Relaxed structures: NiCu4

One point defect at a time was put into NiCu4: Ni vacancy; Cu-on-Ni antisite; Cu vacancy (next to 8 Cu and 4 Ni). The perfect cell has 25 atoms. Its lattice was held, and the atoms relaxed.

A neutral Ni vacancy in NiCu4 (I4/mmm), 25-atom cell, spin-polarized, relaxed in r2SCAN:
{"group": "I4/m", "cell": {"a": 5.623, "c": 17.703}, "sites": [["Cu", "4e", 0, 0, 0.1987], ["Cu", "4e", 0, 0, 0.4019], ["Cu", "16i", 0.0982, 0.2965, 0.0958], ["Cu", "16i", 0.1007, 0.3006, 0.3014], ["Ni", "8h", 0.0963, 0.2995, 0.5]]}

A neutral Ni vacancy in NiCu4 (I4/mmm), 25-atom cell, spin-polarized, relaxed in PBEsol:
{"group": "I4/m", "cell": {"a": 5.605, "c": 17.642}, "sites": [["Cu", "4e", 0, 0, 0.1988], ["Cu", "4e", 0, 0, 0.402], ["Cu", "16i", 0.0982, 0.2962, 0.0956], ["Cu", "16i", 0.1006, 0.3007, 0.3014], ["Ni", "8h", 0.096, 0.2997, 0.5]]}

A neutral Cu-on-Ni antisite in NiCu4 (I4/mmm), 25-atom cell, relaxed in r2SCAN:
{"group": "I4/m", "cell": {"a": 5.623, "c": 17.703}, "sites": [["Cu", "2a", 0, 0, 0], ["Cu", "4e", 0, 0, 0.1991], ["Cu", "4e", 0, 0, 0.4021], ["Cu", "16i", 0.1001, 0.3, 0.3007], ["Cu", "16i", 0.1006, 0.301, 0.0979], ["Ni", "8h", 0.0974, 0.2997, 0.5]]}

A neutral Cu-on-Ni antisite in NiCu4 (I4/mmm), 25-atom cell, relaxed in PBEsol:
{"group": "I4/m", "cell": {"a": 5.605, "c": 17.642}, "sites": [["Cu", "2a", 0, 0, 0], ["Cu", "4e", 0, 0, 0.1991], ["Cu", "4e", 0, 0, 0.402], ["Cu", "16i", 0.1001, 0.3, 0.3007], ["Cu", "16i", 0.1006, 0.3009, 0.098], ["Ni", "8h", 0.0975, 0.2997, 0.5]]}

A neutral Cu vacancy (next to 8 Cu and 4 Ni) in NiCu4 (I4/mmm), 25-atom cell, relaxed in r2SCAN:
{"group": "I4", "cell": {"a": 5.623, "c": 17.703}, "sites": [["Cu", "2a", 0, 0, 0.1975], ["Cu", "2a", 0, 0, 0.4019], ["Cu", "2a", 0, 0, 0.8], ["Cu", "8c", 0.0985, 0.2979, 0.9026], ["Cu", "8c", 0.0992, 0.3005, 0.6968], ["Cu", "8c", 0.1013, 0.3, 0.2998], ["Cu", "8c", 0.1013, 0.3021, 0.5024], ["Ni", "2a", 0, 0, 0.5988], ["Ni", "8c", 0.0981, 0.2957, 0.0983]]}

A neutral Cu vacancy (next to 8 Cu and 4 Ni) in NiCu4 (I4/mmm), 25-atom cell, relaxed in PBEsol:
{"group": "I4", "cell": {"a": 5.605, "c": 17.642}, "sites": [["Cu", "2a", 0, 0, 0.2019], ["Cu", "2a", 0, 0, 0.6], ["Cu", "2a", 0, 0, 0.9976], ["Cu", "8c", 0.0985, 0.2978, 0.7026], ["Cu", "8c", 0.0992, 0.3005, 0.4969], ["Cu", "8c", 0.1012, 0.3, 0.0999], ["Cu", "8c", 0.1015, 0.302, 0.3023], ["Ni", "2a", 0, 0, 0.3988], ["Ni", "8c", 0.098, 0.2956, 0.8982]]}
